Relaxed structures: Al4P3As

A uniaxial stress strained Al4P3As along [010]. Positive strain is tensile. Indices refer to the conventional cell of the ordered crystal (Amm2). On the cubic axes of the simpler crystal in which P and As aren't told apart, [010] is of the type <110>. The atoms and the rest of the lattice relaxed, so that the only stress is the imposed one.

Al4P3As (Amm2), relaxed in rSCAN (GPAW):
{"group": "Amm2", "cell": {"a": 3.907, "b": 7.812, "c": 11.041}, "sites": [["Al", "2b", 0.5, 0, 0.5004], ["Al", "2b", 0.5, 0, 0.9955], ["Al", "4d", 0, 0.2453, 0.7521], ["As", "2a", 0, 0, 0.1253], ["P", "2a", 0, 0, 0.6248], ["P", "4e", 0.5, 0.2495, 0.3749]]}

Al4P3As (Amm2), -1.2% uniaxial strain along [010], relaxed in r2SCAN (our DFT code):
{"group": "Amm2", "cell": {"a": 3.911, "b": 7.724, "c": 11.113}, "sites": [["Al", "2b", 0.5, 0, 0.5009], ["Al", "2b", 0.5, 0, 0.996], ["Al", "4d", 0, 0.2455, 0.7525], ["As", "2a", 0, 0, 0.1247], ["P", "2a", 0, 0, 0.6245], ["P", "4e", 0.5, 0.2494, 0.3745]]}

Al4P3As (Amm2), -1.2% uniaxial strain along [010], relaxed in PBEsol (our DFT code):
{"group": "Amm2", "cell": {"a": 3.907, "b": 7.714, "c": 11.099}, "sites": [["Al", "2b", 0.5, 0, 0.501], ["Al", "2b", 0.5, 0, 0.9958], ["Al", "4d", 0, 0.2452, 0.7526], ["As", "2a", 0, 0, 0.1247], ["P", "2a", 0, 0, 0.6244], ["P", "4e", 0.5, 0.2492, 0.3745]]}

Al4P3As (Amm2), -1.2% uniaxial strain along [010], relaxed in rSCAN (GPAW):
{"group": "Amm2", "cell": {"a": 3.908, "b": 7.718, "c": 11.104}, "sites": [["Al", "2b", 0.5, 0, 0.5009], ["Al", "2b", 0.5, 0, 0.9958], ["Al", "4d", 0, 0.2453, 0.7525], ["As", "2a", 0, 0, 0.1247], ["P", "2a", 0, 0, 0.6245], ["P", "4e", 0.5, 0.2494, 0.3745]]}

Al4P3As (Amm2), +1.2% uniaxial strain along [010], relaxed in r2SCAN (our DFT code):
{"group": "Amm2", "cell": {"a": 3.909, "b": 7.911, "c": 10.986}, "sites": [["Al", "2b", 0.5, 0, 0.4998], ["Al", "2b", 0.5, 0, 0.9952], ["Al", "4d", 0, 0.2453, 0.7516], ["As", "2a", 0, 0, 0.1258], ["P", "2a", 0, 0, 0.6251], ["P", "4e", 0.5, 0.2497, 0.3754]]}

Al4P3As (Amm2), +1.2% uniaxial strain along [010], relaxed in PBEsol (our DFT code):
{"group": "Amm2", "cell": {"a": 3.905, "b": 7.902, "c": 10.965}, "sites": [["Al", "2b", 0.5, 0, 0.4998], ["Al", "2b", 0.5, 0, 0.995], ["Al", "4d", 0, 0.2451, 0.7517], ["As", "2a", 0, 0, 0.126], ["P", "2a", 0, 0, 0.6251], ["P", "4e", 0.5, 0.2496, 0.3754]]}

Al4P3As (Amm2), +1.2% uniaxial strain along [010], relaxed in rSCAN (GPAW):
{"group": "Amm2", "cell": {"a": 3.906, "b": 7.905, "c": 10.978}, "sites": [["Al", "2b", 0.5, 0, 0.4999], ["Al", "2b", 0.5, 0, 0.9951], ["Al", "4d", 0, 0.2452, 0.7517], ["As", "2a", 0, 0, 0.1258], ["P", "2a", 0, 0, 0.6252], ["P", "4e", 0.5, 0.2497, 0.3754]]}

Al4P3As (Amm2), +2.4% uniaxial strain along [010], relaxed in r2SCAN (our DFT code):
{"group": "Amm2", "cell": {"a": 3.909, "b": 8.005, "c": 10.92}, "sites": [["Al", "2b", 0.5, 0, 0.4993], ["Al", "2b", 0.5, 0, 0.9949], ["Al", "4d", 0, 0.2453, 0.7512], ["As", "2a", 0, 0, 0.1264], ["P", "2a", 0, 0, 0.6255], ["P", "4e", 0.5, 0.2499, 0.3758]]}

Al4P3As (Amm2), +2.4% uniaxial strain along [010], relaxed in PBEsol (our DFT code):
{"group": "Amm2", "cell": {"a": 3.904, "b": 7.995, "c": 10.896}, "sites": [["Al", "2b", 0.5, 0, 0.4992], ["Al", "2b", 0.5, 0, 0.9946], ["Al", "4d", 0, 0.245, 0.7512], ["As", "2a", 0, 0, 0.1266], ["P", "2a", 0, 0, 0.6254], ["P", "4e", 0.5, 0.2498, 0.3759]]}

Al4P3As (Amm2), +2.4% uniaxial strain along [010], relaxed in rSCAN (GPAW):
{"group": "Amm2", "cell": {"a": 3.906, "b": 7.999, "c": 10.912}, "sites": [["Al", "2b", 0.5, 0, 0.4994], ["Al", "2b", 0.5, 0, 0.9947], ["Al", "4d", 0, 0.2452, 0.7513], ["As", "2a", 0, 0, 0.1264], ["P", "2a", 0, 0, 0.6255], ["P", "4e", 0.5, 0.2499, 0.3758]]}

Al4P3As (Amm2), +2.4% uniaxial strain along [010], other dimensions held, relaxed in r2SCAN (our DFT code):
{"group": "Amm2", "cell": {"a": 3.91, "b": 8.005, "c": 11.05}, "sites": [["Al", "2b", 0.5, 0, 0.4995], ["Al", "2b", 0.5, 0, 0.9949], ["Al", "4d", 0, 0.2454, 0.7512], ["As", "2a", 0, 0, 0.1262], ["P", "2a", 0, 0, 0.6255], ["P", "4e", 0.5, 0.2499, 0.3757]]}

Al4P3As (Amm2), +2.4% uniaxial strain along [010], other dimensions held, relaxed in PBEsol (our DFT code):
{"group": "Amm2", "cell": {"a": 3.906, "b": 7.995, "c": 11.033}, "sites": [["Al", "2b", 0.5, 0, 0.4994], ["Al", "2b", 0.5, 0, 0.9946], ["Al", "4d", 0, 0.2451, 0.7513], ["As", "2a", 0, 0, 0.1264], ["P", "2a", 0, 0, 0.6255], ["P", "4e", 0.5, 0.2498, 0.3758]]}

Al4P3As (Amm2), +2.4% uniaxial strain along [010], other dimensions held, relaxed in rSCAN (GPAW):
{"group": "Amm2", "cell": {"a": 3.907, "b": 7.999, "c": 11.041}, "sites": [["Al", "2b", 0.5, 0, 0.4995], ["Al", "2b", 0.5, 0, 0.9948], ["Al", "4d", 0, 0.2453, 0.7513], ["As", "2a", 0, 0, 0.1262], ["P", "2a", 0, 0, 0.6255], ["P", "4e", 0.5, 0.2499, 0.3757]]}
